Relaxed structures: LiPb

One point defect at a time was put into LiPb: Pb-on-Li antisite; Li-on-Pb antisite. The perfect cell has 32 atoms. Its lattice was held, and the atoms relaxed.

LiPb (Pm-3m), relaxed in r2SCAN+rVV10 (our DFT code):
{"group": "Pm-3m", "cell": {"a": 3.52}, "sites": [["Li", "1a", 0, 0, 0], ["Pb", "1b", 0.5, 0.5, 0.5]]}

LiPb (Pm-3m), relaxed in vdW-DF (SIESTA):
{"group": "Pm-3m", "cell": {"a": 3.661}, "sites": [["Li", "1a", 0, 0, 0], ["Pb", "1b", 0.5, 0.5, 0.5]]}

A neutral Pb-on-Li antisite in LiPb (Pm-3m), 32-atom cell, relaxed in r2SCAN (our DFT code):
{"group": "Fm-3m", "cell": {"a": 14.171}, "sites": [["Li", "4b", 0, 0, 0.5], ["Li", "8c", 0.25, 0.25, 0.25], ["Li", "24d", 0, 0.25, 0.25], ["Li", "24e", 0, 0, 0.2481], ["Pb", "4a", 0, 0, 0], ["Pb", "32f", 0.1252, 0.1252, 0.3748], ["Pb", "32f", 0.1313, 0.1313, 0.1313]]}

A neutral Pb-on-Li antisite in LiPb (Pm-3m), 32-atom cell, relaxed in PBEsol (our DFT code):
{"group": "Fm-3m", "cell": {"a": 14.054}, "sites": [["Li", "4b", 0, 0, 0.5], ["Li", "8c", 0.25, 0.25, 0.25], ["Li", "24d", 0, 0.25, 0.25], ["Li", "24e", 0, 0, 0.2472], ["Pb", "4a", 0, 0, 0], ["Pb", "32f", 0.1248, 0.1248, 0.3752], ["Pb", "32f", 0.1311, 0.1311, 0.1311]]}

A neutral Pb-on-Li antisite in LiPb (Pm-3m), 32-atom cell, relaxed in r2SCAN+rVV10 (our DFT code):
{"group": "Fm-3m", "cell": {"a": 14.082}, "sites": [["Li", "4b", 0, 0, 0.5], ["Li", "8c", 0.25, 0.25, 0.25], ["Li", "24d", 0, 0.25, 0.25], ["Li", "24e", 0, 0, 0.2478], ["Pb", "4a", 0, 0, 0], ["Pb", "32f", 0.125, 0.125, 0.375], ["Pb", "32f", 0.1313, 0.1313, 0.1313]]}

A neutral Pb-on-Li antisite in LiPb (Pm-3m), 32-atom cell, relaxed in vdW-DF (SIESTA):
{"group": "Fm-3m", "cell": {"a": 14.645}, "sites": [["Li", "4b", 0, 0, 0.5], ["Li", "8c", 0.25, 0.25, 0.25], ["Li", "24d", 0, 0.25, 0.25], ["Li", "24e", 0, 0, 0.2477], ["Pb", "4a", 0, 0, 0], ["Pb", "32f", 0.1251, 0.1251, 0.3749], ["Pb", "32f", 0.1316, 0.1316, 0.1316]]}

A neutral Li-on-Pb antisite in LiPb (Pm-3m), 32-atom cell, relaxed in r2SCAN (our DFT code):
{"group": "Fm-3m", "cell": {"a": 14.171}, "sites": [["Li", "4a", 0, 0, 0], ["Li", "32f", 0.1239, 0.1239, 0.3761], ["Li", "32f", 0.126, 0.126, 0.126], ["Pb", "4b", 0, 0, 0.5], ["Pb", "8c", 0.25, 0.25, 0.25], ["Pb", "24d", 0, 0.25, 0.25], ["Pb", "24e", 0, 0, 0.2435]]}

A neutral Li-on-Pb antisite in LiPb (Pm-3m), 32-atom cell, relaxed in PBEsol (our DFT code):
{"group": "Fm-3m", "cell": {"a": 14.054}, "sites": [["Li", "4b", 0, 0, 0.5], ["Li", "32f", 0.124, 0.124, 0.124], ["Li", "32f", 0.1258, 0.1258, 0.3742], ["Pb", "4a", 0, 0, 0], ["Pb", "8c", 0.25, 0.25, 0.25], ["Pb", "24d", 0, 0.25, 0.25], ["Pb", "24e", 0, 0, 0.2559]]}

A neutral Li-on-Pb antisite in LiPb (Pm-3m), 32-atom cell, relaxed in r2SCAN+rVV10 (our DFT code):
{"group": "Fm-3m", "cell": {"a": 14.082}, "sites": [["Li", "4b", 0, 0, 0.5], ["Li", "32f", 0.1239, 0.1239, 0.1239], ["Li", "32f", 0.1258, 0.1258, 0.3742], ["Pb", "4a", 0, 0, 0], ["Pb", "8c", 0.25, 0.25, 0.25], ["Pb", "24d", 0, 0.25, 0.25], ["Pb", "24e", 0, 0, 0.2566]]}

A neutral Li-on-Pb antisite in LiPb (Pm-3m), 32-atom cell, relaxed in vdW-DF (SIESTA):
{"group": "Fm-3m", "cell": {"a": 14.645}, "sites": [["Li", "4a", 0, 0, 0], ["Li", "32f", 0.1237, 0.1237, 0.3763], ["Li", "32f", 0.1255, 0.1255, 0.1255], ["Pb", "4b", 0, 0, 0.5], ["Pb", "8c", 0.25, 0.25, 0.25], ["Pb", "24d", 0, 0.25, 0.25], ["Pb", "24e", 0, 0, 0.2431]]}
